Crystal record: La3LuNa4O4 (I4mm)

La3LuNa4O4 was derived from LaAgO (P4/nmm) by replacing 25% of the La by Lu in an ordered pattern, then replacing Ag by Na.

Method
r2SCAN: meta-GGA DFT (our DFT code), gave the structure
PBEsol: plane-wave DFT (our DFT code), relaxed for itself
r2SCAN+D3(BJ): meta-GGA DFT (our DFT code), relaxed for itself
AM05: plane-wave DFT (VASP), at the r2SCAN geometry

Computing times, on virtual CPUs of a shared AMD EPYC server
Method | k-points | One run
r2SCAN (our DFT code) | 6×6×6 | 1.9 min on 1 CPU
PBEsol (our DFT code) | 6×6×6 | 92 s on 1 CPU
AM05 (VASP) | 6×6×6 | not given
r2SCAN+D3(BJ) (our DFT code) | 6×6×6 | 90 s on 1 CPU
One run is the wall time to compute the 12-atom cell from scratch, at fixed geometry with those k-points, plus any analysis of its bands, orbitals and charges, which differs between methods.

The density of states is a broadened average over interpolated bands, and can be 20% or more from the value at the Fermi level itself.

Structure
data_La3LuNa4O4
_symmetry_space_group_name_H-M 'I4mm'
_symmetry_Int_Tables_number 107
_cell_length_a 5.835
_cell_length_b 5.835
_cell_length_c 19.687
_cell_angle_alpha 90
_cell_angle_beta 90
_cell_angle_gamma 90
loop_
_atom_site_label
_atom_site_fract_x
_atom_site_fract_y
_atom_site_fract_z
O1 0.2445 0.2445 0.2454
Na1 0 0 0.9566
Na2 0 0 0.4523
Na3 0 0.5 0.0512
Lu1 0 0 0.2022
La1 0 0 0.6903
La2 0 0.5 0.3073

Properties
Property | Method and value
Formation energy (eV/atom) | r2SCAN gives −2.026, PBEsol gives −1.894, r2SCAN+D3(BJ) gives −2.028
Volume per atom (Å³) | r2SCAN gives 27.93, PBEsol gives 26.97, r2SCAN+D3(BJ) gives 27.03
Bulk modulus (GPa) | PBEsol gives 20
Density of states within 0.4 eV of E_F (states/eV per atom) | r2SCAN gives 0.40, PBEsol gives 0.44, r2SCAN+D3(BJ) gives 0.40, AM05 gives 0.45
Shear modulus (GPa) | PBEsol gives 15
Debye temperature from elasticity (K) | PBEsol gives 217

It has no band gap in r2SCAN. The machine-learned potential SevenNet-l3i5 has no result, as it relaxes the crystal to another structure.

Stability
At 0 K, r2SCAN finds no imaginary vibration at the zone centre.